Relaxed structures: Pt2NiSi4

Films of Pt2NiSi4 were cut with (11-20) or (10-11) faces. Each has the bulk's composition, and bare surfaces. Indices refer to the conventional cell of the ordered crystal (R-3m). The in-plane lattice was held at the bulk's, and all atoms relaxed.

Pt2NiSi4 (R-3m), relaxed in r2SCAN+rVV10:
{"group": "R-3m", "cell": {"a": 3.77, "c": 25.254}, "sites": [["Ni", "3a", 0, 0, 0], ["Pt", "6c", 0, 0, 0.099], ["Si", "6c", 0, 0, 0.1963], ["Si", "6c", 0, 0, 0.3706]]}

The (11-20) surface of Pt2NiSi4 (R-3m), 9.4 Å film, relaxed in r2SCAN+rVV10:
35
Lattice="8.6939 0.0023 0 -1.6364 6.3213 0 0 0 20.5423" pbc="T T F"
Si 3.122 1.935 6.334
Si 3.935 4.389 6.334
Pt 5.436 2.625 6.619
Pt 1.622 3.699 6.619
Si 7.78 0.877 6.83
Ni -0.818 3.161 6.775
Si -0.723 5.447 6.83
Pt 2.427 0.536 8.262
Si 4.727 1.286 8.333
Si 2.331 5.037 8.333
Pt 4.63 5.788 8.262
Si 0.508 2.338 8.422
Si 6.549 3.985 8.422
Ni 0 0 8.864
Si 7.131 0.85 10.271
Si 3.045 1.828 10.271
Pt 5.412 2.573 10.271
Ni -0.818 3.161 10.271
Pt 1.646 3.75 10.271
Si 4.013 4.496 10.271
Si -0.074 5.473 10.271
Ni 0 0 11.678
Si 0.508 2.338 12.12
Si 6.549 3.985 12.12
Si 4.727 1.286 12.209
Si 2.331 5.037 12.209
Pt 2.427 0.536 12.28
Pt 4.63 5.788 12.28
Si 7.78 0.877 13.713
Si -0.723 5.447 13.713
Ni -0.818 3.161 13.767
Pt 5.436 2.625 13.924
Pt 1.622 3.699 13.924
Si 3.122 1.935 14.208
Si 3.935 4.389 14.208

The (10-11) surface of Pt2NiSi4 (R-3m), 9.7 Å film, relaxed in r2SCAN:
21
Lattice="3.7787 0 0 -1.8893 8.5049 0 0 0 21.8835" pbc="T T F"
Si 1.889 5.235 6.901
Si 0 1.322 7.142
Pt 1.889 2.874 7.42
Ni 1.889 0.427 7.997
Pt 0 6.4 7.969
Si 0 4.009 8.305
Si 1.889 7.891 8.848
Si 1.889 1.791 9.861
Si 0 5.735 10.246
Pt 0 3.342 10.695
Ni 0 0.841 10.942
Pt 1.889 6.844 11.188
Si 1.889 4.452 11.637
Si 0 8.396 12.023
Si 0 2.295 13.035
Si 1.889 6.178 13.579
Ni 1.889 1.255 13.886
Pt 1.889 3.787 13.915
Pt 0 7.313 14.463
Si 0 0.36 14.741
Si 0 4.951 14.982

The (10-11) surface of Pt2NiSi4 (R-3m), 9.7 Å film, relaxed in PBEsol:
21
Lattice="3.7711 0 0 -1.8856 8.4808 0 0 0 21.8835" pbc="T T F"
Si 1.886 5.23 6.897
Si 0 1.323 7.155
Pt 1.886 2.863 7.412
Ni 1.886 0.42 8.006
Pt 0 6.389 7.954
Si 0 3.992 8.31
Si 1.886 7.855 8.868
Si 1.886 1.797 9.851
Si 0 5.734 10.235
Pt 0 3.332 10.689
Ni 0 0.838 10.942
Pt 1.886 6.826 11.195
Si 1.886 4.424 11.649
Si 0 8.36 12.033
Si 0 2.303 13.015
Si 1.886 6.166 13.574
Ni 1.886 1.257 13.877
Pt 1.886 3.769 13.93
Pt 0 7.295 14.472
Si 0 0.354 14.729
Si 0 4.928 14.986

The (10-11) surface of Pt2NiSi4 (R-3m), 9.7 Å film, relaxed in r2SCAN+rVV10:
21
Lattice="3.7699 0 0 -1.8849 8.4871 0 0 0 21.8835" pbc="T T F"
Si 1.885 5.233 6.905
Si 0 1.319 7.125
Pt 1.885 2.871 7.421
Ni 1.885 0.427 7.99
Pt 0 6.393 7.977
Si 0 4.002 8.309
Si 1.885 7.889 8.861
Si 1.885 1.783 9.851
Si 0 5.725 10.248
Pt 0 3.334 10.69
Ni 0 0.839 10.942
Pt 1.885 6.832 11.194
Si 1.885 4.44 11.635
Si 0 8.382 12.033
Si 0 2.276 13.023
Si 1.885 6.163 13.574
Ni 1.885 1.251 13.894
Pt 1.885 3.773 13.907
Pt 0 7.294 14.463
Si 0 0.359 14.759
Si 0 4.932 14.978
